Relaxed structures: InGa3AsSb3

In InGa3AsSb3, every Sb atom was replaced by P or Bi. Each began in the structure of InGa3AsSb3, and the atoms and the lattice relaxed within its symmetry.

InGa3AsSb3 (R3m), relaxed in r2SCAN+SOC:
{"group": "R3m", "cell": {"a": 4.333, "c": 42.617}, "sites": [["As", "3a", 0, 0, 0.6866], ["Ga", "3a", 0, 0, 0.0034], ["Ga", "3a", 0, 0, 0.2535], ["Ga", "3a", 0, 0, 0.7444], ["In", "3a", 0, 0, 0.498], ["Sb", "3a", 0, 0, 0.1914], ["Sb", "3a", 0, 0, 0.432], ["Sb", "3a", 0, 0, 0.9408]]}

InGa3AsSb3 (R3m), relaxed in HSE12:
{"group": "R3m", "cell": {"a": 4.325, "c": 42.532}, "sites": [["As", "3a", 0, 0, 0.6867], ["Ga", "3a", 0, 0, 0.0032], ["Ga", "3a", 0, 0, 0.2533], ["Ga", "3a", 0, 0, 0.7446], ["In", "3a", 0, 0, 0.4982], ["Sb", "3a", 0, 0, 0.1912], ["Sb", "3a", 0, 0, 0.4322], ["Sb", "3a", 0, 0, 0.9407]]}

InGa3AsP3 (R3m), relaxed in r2SCAN:
{"group": "R3m", "cell": {"a": 3.971, "c": 39.043}, "sites": [["As", "3a", 0, 0, 0.6863], ["Ga", "3a", 0, 0, 0.252], ["Ga", "3a", 0, 0, 0.749], ["Ga", "3a", 0, 0, 0.9982], ["In", "3a", 0, 0, 0.5002], ["P", "3a", 0, 0, 0.1918], ["P", "3a", 0, 0, 0.4348], ["P", "3a", 0, 0, 0.9377]]}

InGa3AsP3 (R3m), relaxed in PBEsol:
{"group": "R3m", "cell": {"a": 3.961, "c": 38.922}, "sites": [["As", "3a", 0, 0, 0.6863], ["Ga", "3a", 0, 0, 0.252], ["Ga", "3a", 0, 0, 0.7492], ["Ga", "3a", 0, 0, 0.9982], ["In", "3a", 0, 0, 0.5001], ["P", "3a", 0, 0, 0.1917], ["P", "3a", 0, 0, 0.4348], ["P", "3a", 0, 0, 0.9376]]}

InGa3AsP3 (R3m), relaxed in r2SCAN+SOC:
{"group": "R3m", "cell": {"a": 3.971, "c": 39.036}, "sites": [["As", "3a", 0, 0, 0.6863], ["Ga", "3a", 0, 0, 0.252], ["Ga", "3a", 0, 0, 0.7491], ["Ga", "3a", 0, 0, 0.9982], ["In", "3a", 0, 0, 0.5002], ["P", "3a", 0, 0, 0.1918], ["P", "3a", 0, 0, 0.4348], ["P", "3a", 0, 0, 0.9377]]}

InGa3AsP3 (R3m), relaxed in HSE06:
{"group": "R3m", "cell": {"a": 3.978, "c": 39.091}, "sites": [["As", "3a", 0, 0, 0.3137], ["Ga", "3a", 0, 0, 0.0018], ["Ga", "3a", 0, 0, 0.2508], ["Ga", "3a", 0, 0, 0.7481], ["In", "3a", 0, 0, 0.4998], ["P", "3a", 0, 0, 0.0624], ["P", "3a", 0, 0, 0.565], ["P", "3a", 0, 0, 0.8084]]}

InGa3AsP3 (R3m), relaxed in HSE12:
{"group": "R3m", "cell": {"a": 3.97, "c": 39.014}, "sites": [["As", "3a", 0, 0, 0.6863], ["Ga", "3a", 0, 0, 0.2519], ["Ga", "3a", 0, 0, 0.7492], ["Ga", "3a", 0, 0, 0.9982], ["In", "3a", 0, 0, 0.5002], ["P", "3a", 0, 0, 0.1916], ["P", "3a", 0, 0, 0.435], ["P", "3a", 0, 0, 0.9376]]}

InGa3AsBi3 (R3m), relaxed in PBEsol:
{"group": "R3m", "cell": {"a": 4.415, "c": 43.865}, "sites": [["As", "3a", 0, 0, 0.3136], ["Bi", "3a", 0, 0, 0.0576], ["Bi", "3a", 0, 0, 0.5691], ["Bi", "3a", 0, 0, 0.8081], ["Ga", "3a", 0, 0, 0.2576], ["Ga", "3a", 0, 0, 0.7458], ["Ga", "3a", 0, 0, 0.9946], ["In", "3a", 0, 0, 0.5035]]}

InGa3AsBi3 (R3m), relaxed in r2SCAN+SOC:
{"group": "R3m", "cell": {"a": 4.452, "c": 43.952}, "sites": [["As", "3a", 0, 0, 0.3138], ["Bi", "3a", 0, 0, 0.0578], ["Bi", "3a", 0, 0, 0.5691], ["Bi", "3a", 0, 0, 0.8082], ["Ga", "3a", 0, 0, 0.2578], ["Ga", "3a", 0, 0, 0.7457], ["Ga", "3a", 0, 0, 0.9946], ["In", "3a", 0, 0, 0.5031]]}

InGa3AsBi3 (R3m), relaxed in HSE06:
{"group": "R3m", "cell": {"a": 4.445, "c": 43.792}, "sites": [["As", "3a", 0, 0, 0.3133], ["Bi", "3a", 0, 0, 0.0584], ["Bi", "3a", 0, 0, 0.5686], ["Bi", "3a", 0, 0, 0.8087], ["Ga", "3a", 0, 0, 0.2568], ["Ga", "3a", 0, 0, 0.7462], ["Ga", "3a", 0, 0, 0.9954], ["In", "3a", 0, 0, 0.5026]]}

InGa3AsBi3 (R3m), relaxed in HSE12:
{"group": "R3m", "cell": {"a": 4.432, "c": 43.649}, "sites": [["As", "3a", 0, 0, 0.6867], ["Bi", "3a", 0, 0, 0.1913], ["Bi", "3a", 0, 0, 0.4315], ["Bi", "3a", 0, 0, 0.9415], ["Ga", "3a", 0, 0, 0.0045], ["Ga", "3a", 0, 0, 0.2537], ["Ga", "3a", 0, 0, 0.7433], ["In", "3a", 0, 0, 0.4975]]}

InGa3AsBi3 (R3m), held on the lattice of InGa3AsSb3, relaxed in r2SCAN:
{"group": "R3m", "cell": {"a": 4.333, "c": 42.617}, "sites": [["As", "3a", 0, 0, 0.6859], ["Bi", "3a", 0, 0, 0.192], ["Bi", "3a", 0, 0, 0.4308], ["Bi", "3a", 0, 0, 0.9423], ["Ga", "3a", 0, 0, 0.0054], ["Ga", "3a", 0, 0, 0.2544], ["Ga", "3a", 0, 0, 0.7425], ["In", "3a", 0, 0, 0.4968]]}

InGa3AsBi3 (R3m), held on the lattice of InGa3AsSb3, relaxed in PBEsol:
{"group": "R3m", "cell": {"a": 4.316, "c": 42.45}, "sites": [["As", "3a", 0, 0, 0.6854], ["Bi", "3a", 0, 0, 0.1922], ["Bi", "3a", 0, 0, 0.4305], ["Bi", "3a", 0, 0, 0.9427], ["Ga", "3a", 0, 0, 0.0061], ["Ga", "3a", 0, 0, 0.2547], ["Ga", "3a", 0, 0, 0.7422], ["In", "3a", 0, 0, 0.4963]]}

InGa3AsBi3 (R3m), held on the lattice of InGa3AsSb3, relaxed in r2SCAN+SOC:
{"group": "R3m", "cell": {"a": 4.333, "c": 42.617}, "sites": [["As", "3a", 0, 0, 0.3145], ["Bi", "3a", 0, 0, 0.0575], ["Bi", "3a", 0, 0, 0.5693], ["Bi", "3a", 0, 0, 0.8079], ["Ga", "3a", 0, 0, 0.2578], ["Ga", "3a", 0, 0, 0.7454], ["Ga", "3a", 0, 0, 0.9942], ["In", "3a", 0, 0, 0.5033]]}

InGa3AsBi3 (R3m), held on the lattice of InGa3AsSb3, relaxed in HSE06:
{"group": "R3m", "cell": {"a": 4.336, "c": 42.639}, "sites": [["As", "3a", 0, 0, 0.3138], ["Bi", "3a", 0, 0, 0.0581], ["Bi", "3a", 0, 0, 0.5688], ["Bi", "3a", 0, 0, 0.8083], ["Ga", "3a", 0, 0, 0.257], ["Ga", "3a", 0, 0, 0.746], ["Ga", "3a", 0, 0, 0.9951], ["In", "3a", 0, 0, 0.5028]]}

InGa3AsBi3 (R3m), held on the lattice of InGa3AsSb3, relaxed in HSE12:
{"group": "R3m", "cell": {"a": 4.325, "c": 42.532}, "sites": [["As", "3a", 0, 0, 0.3138], ["Bi", "3a", 0, 0, 0.0582], ["Bi", "3a", 0, 0, 0.5687], ["Bi", "3a", 0, 0, 0.8084], ["Ga", "3a", 0, 0, 0.2569], ["Ga", "3a", 0, 0, 0.7461], ["Ga", "3a", 0, 0, 0.9953], ["In", "3a", 0, 0, 0.5027]]}
